Relaxed structures: YB6

In YB6, one B atom in 24 was replaced by S, Cl or Te. All runs used one cell of 28 atoms, in which the atoms and the lattice relaxed.

Cl substituting for B in YB6 (Pm-3m), 1 in 24, relaxed in PBEsol:
28
Lattice="4.5473 4.1597 4.4474 -4.49 4.0815 -4.4311 -3.9984 -4.1434 3.838" pbc="T T T"
B -5.16 2.112 -2.44
B -3.443 2.153 -2.26
B -2.226 2.097 -0.982
Y -4.281 0.396 -0.213
Y -3.755 4.127 0.063
B -6.056 2.213 0.433
B -2.135 2.083 0.657
B -1.913 6.156 0.765
B -6.001 -0.829 1.626
B -4.922 2.235 1.7
B -5.847 0.818 1.765
Cl 0.438 0.85 1.843
B -2.105 -0.832 1.934
B -2.275 0.826 1.893
B -0.962 1.895 1.856
B -3.221 -2.166 2.004
B -3.282 2.246 1.97
B -1.863 3.311 1.963
B -1.811 4.956 2.027
B 2.283 4.999 2.248
B 2.152 3.337 2.327
B -1.887 -1.998 3.245
B -1.996 2.032 3.181
Y -4.124 0.081 3.642
B 2.358 2.11 3.558
Y 3.912 4.078 4.134
B -1.639 2.086 4.824
B -0.352 1.993 6.133

Cl substituting for B in YB6 (Pm-3m), 1 in 24, relaxed in r2SCAN:
28
Lattice="4.5852 4.1978 4.4386 -4.4982 4.0808 -4.4166 -4.0781 -4.1734 3.8705" pbc="T T T"
B -5.203 2.094 -2.409
B -3.461 2.144 -2.246
B -2.234 2.081 -0.972
Y -4.324 0.353 -0.157
Y -3.783 4.14 0.045
B -6.109 2.202 0.467
B -2.176 2.076 0.673
B -1.921 6.19 0.779
B -6.089 -0.858 1.681
B -4.972 2.209 1.733
B -5.869 0.779 1.837
Cl 0.422 0.932 1.827
B -2.316 0.825 1.922
B -1.025 1.899 1.876
B -3.272 -2.174 2.011
B -2.148 -0.839 1.953
B -3.324 2.247 1.982
B -1.903 3.323 1.974
B -1.832 4.976 2.039
B 2.32 5.028 2.243
B 2.197 3.362 2.31
B -2.041 2.047 3.205
B -1.925 -2.015 3.259
B 2.388 2.131 3.546
Y -4.134 0.089 3.725
Y 3.977 4.084 4.124
B -1.703 2.099 4.857
B -0.394 2.002 6.161

Cl substituting for B in YB6 (Pm-3m), 1 in 24, relaxed in HSE06:
28
Lattice="4.5834 4.1837 4.4355 -4.4976 4.0736 -4.4184 -4.0612 -4.1646 3.8569" pbc="T T T"
B -5.195 2.092 -2.417
B -3.455 2.141 -2.251
B -2.232 2.082 -0.977
Y -4.31 0.36 -0.152
Y -3.786 4.119 0.043
B -6.094 2.183 0.464
B -2.167 2.075 0.669
B -1.913 6.169 0.774
B -6.072 -0.855 1.662
B -4.951 2.207 1.725
B -5.866 0.79 1.804
Cl 0.423 0.91 1.819
B -2.134 -0.84 1.948
B -2.302 0.825 1.911
B -1.008 1.89 1.865
B -3.256 -2.17 2.008
B -3.307 2.243 1.981
B -1.894 3.31 1.963
B -1.822 4.962 2.028
B 2.321 5.015 2.239
B 2.197 3.348 2.308
B -2.024 2.038 3.189
B -1.911 -2.012 3.251
B 2.383 2.122 3.544
Y -4.152 0.1 3.677
Y 3.958 4.076 4.122
B -1.68 2.088 4.843
B -0.38 1.996 6.144

Te substituting for B in YB6 (Pm-3m), 1 in 24, relaxed in PBEsol:
28
Lattice="4.3086 4.2027 4.1722 -4.27 4.1616 -4.1722 -4.3086 -4.2027 4.1722" pbc="T T T"
B -5.094 2.127 -2.083
B -3.358 2.134 -2.083
B -6.356 2.104 -0.835
B -2.127 2.075 -0.838
B -1.954 6.239 -0.821
Y -4.209 0.368 0.125
B -6.263 2.036 0.826
B -2.264 2.155 0.816
B -2.047 6.307 0.84
B -3.391 -2.088 2.089
B -6.178 -0.944 2.089
B -2.179 -0.774 2.089
B -5.889 0.683 2.089
B -2.281 0.92 2.089
Te 0.506 1.034 2.089
B -5.104 2.146 2.089
B -3.48 2.203 2.089
B -1.153 2.263 2.089
B 2.14 3.317 2.089
B -2.274 3.464 2.089
B 2.154 4.985 2.089
B -2.088 5.095 2.089
B -2.264 2.155 3.361
Y -4.209 0.368 4.052
Y -0.278 -0.205 4.594
B -2.127 2.075 5.016
B -0.789 1.948 6.261
Y -0.278 -0.205 7.928

Te substituting for B in YB6 (Pm-3m), 1 in 24, relaxed in r2SCAN:
28
Lattice="4.3355 4.2135 4.1854 -4.3062 4.1821 -4.1854 -4.3355 -4.2135 4.1854" pbc="T T T"
B -5.138 2.129 -2.09
B -3.383 2.133 -2.09
B -6.402 2.115 -0.84
B -2.151 2.091 -0.842
B -1.966 6.276 -0.821
Y -4.255 0.35 0.144
B -6.301 2.062 0.826
B -2.29 2.161 0.818
B -2.066 6.329 0.845
B -3.412 -2.088 2.095
B -6.233 -0.935 2.095
B -2.192 -0.78 2.095
B -5.95 0.696 2.095
B -2.303 0.922 2.095
Te 0.514 1.1 2.095
B -5.137 2.152 2.095
B -3.506 2.209 2.095
B -1.19 2.268 2.095
B -2.299 3.474 2.095
B -2.124 5.114 2.095
B -2.29 2.161 3.372
Y -4.255 0.35 4.046
Y -0.259 -0.215 4.589
B -2.151 2.091 5.032
B -2.152 -0.877 6.281
B -2.153 0.796 6.281
B -0.799 1.979 6.281
Y -0.259 -0.215 7.973

Te substituting for B in YB6 (Pm-3m), 1 in 24, relaxed in HSE06:
28
Lattice="4.3337 4.2164 4.1801 -4.2851 4.1651 -4.1801 -4.3337 -4.2164 4.1801" pbc="T T T"
B -5.118 2.114 -2.087
B -3.364 2.13 -2.087
B -6.379 2.096 -0.84
B -2.137 2.084 -0.842
B -1.941 6.263 -0.822
Y -4.246 0.354 0.149
B -6.275 2.047 0.827
B -2.278 2.152 0.82
B -2.045 6.313 0.845
B -3.402 -2.094 2.093
B -6.217 -0.946 2.093
B -2.187 -0.787 2.093
B -5.946 0.693 2.093
B -2.292 0.917 2.093
Te 0.507 1.059 2.093
B -5.119 2.144 2.093
B -3.491 2.201 2.093
B -1.172 2.251 2.093
B 2.173 3.336 2.093
B -2.278 3.459 2.093
B -2.096 5.1 2.093
B -2.278 2.152 3.365
Y -4.246 0.354 4.036
Y -0.273 -0.224 4.585
B -2.137 2.084 5.028
B -2.142 0.795 6.273
B -0.791 1.972 6.273
Y -0.273 -0.224 7.961
